Monoclinic BaPt2GeBi from first principles

The starting structure is a calculated one from the Open Quantum Materials Database.

Method
The geometry is from r2SCAN (our DFT code, 500 eV cutoff) under symmetry constraints. Single-point runs followed with the hybrid HSE12 (our DFT code). Values from PBEsol (our DFT code) and the machine-learned potential PET-MAD-S 1.6 follow a separate relaxation.

Computing times, on virtual CPUs of a shared AMD EPYC server
Method | k-points | One run
r2SCAN (our DFT code) | 7×7×3 | 1.7 min on 1 CPU
r2SCAN (VASP) | 7×7×3 | not given
PBEsol (our DFT code) | 7×7×3 | 57 s on 1 CPU
SCAN+rVV10 (VASP) | 7×7×3 | not given
r2SCAN+SOC (our DFT code) | 7×7×3 | 2 min on 4 CPUs
HSE06 (our DFT code) | 7×7×3 | 82 s on 8 CPUs
HSE12 (our DFT code) | 7×7×3 | 77 s on 8 CPUs
PET-MAD-S 1.6 | n/a | under 1 s on 1 CPU
One run is the wall time to compute the 10-atom cell from scratch, at fixed geometry with those k-points, plus any analysis of its bands, orbitals and charges, which differs between methods.

HSE12 tends to make a metal's bands too wide and its moments too large, so a GGA is often nearer to measurement. HSE12 is a refit of the screened hybrid HSE06, with more exact exchange. The density of states is a broadened average over interpolated bands, and can be 20% or more from the value at the Fermi level itself.

Structure
data_BaPt2GeBi
_symmetry_space_group_name_H-M 'P21/m'
_symmetry_Int_Tables_number 11
_cell_length_a 4.812
_cell_length_b 4.697
_cell_length_c 10.399
_cell_angle_alpha 90
_cell_angle_beta 90.73
_cell_angle_gamma 90
loop_
_atom_site_label
_atom_site_fract_x
_atom_site_fract_y
_atom_site_fract_z
Ge1 0.7802 0.25 0.4005
Ba1 0.2398 0.75 0.2671
Pt1 0.7529 0.25 0.162
Pt2 0.3009 0.25 0.506
Bi1 0.2529 0.25 0.0006

Properties
Formation energy (eV/atom): r2SCAN gives −0.748, PBEsol gives −0.699, PET-MAD-S 1.6 gives −0.753
Volume per atom (Å³): r2SCAN gives 23.50, PBEsol gives 22.88, PET-MAD-S 1.6 gives 23.54
Bulk modulus (GPa): PBEsol gives 94, PET-MAD-S 1.6 gives 79
Density of states at E_F (states/eV per atom): r2SCAN gives 0.35, PBEsol gives 0.40, HSE12 gives 0.26
Highest phonon at Γ (cm⁻¹): PBEsol gives 215, PET-MAD-S 1.6 gives 201

It has no band gap in r2SCAN. It has none in HSE06 or HSE12 either.

Stability
At 0 K, PBEsol finds no imaginary vibration at the zone centre.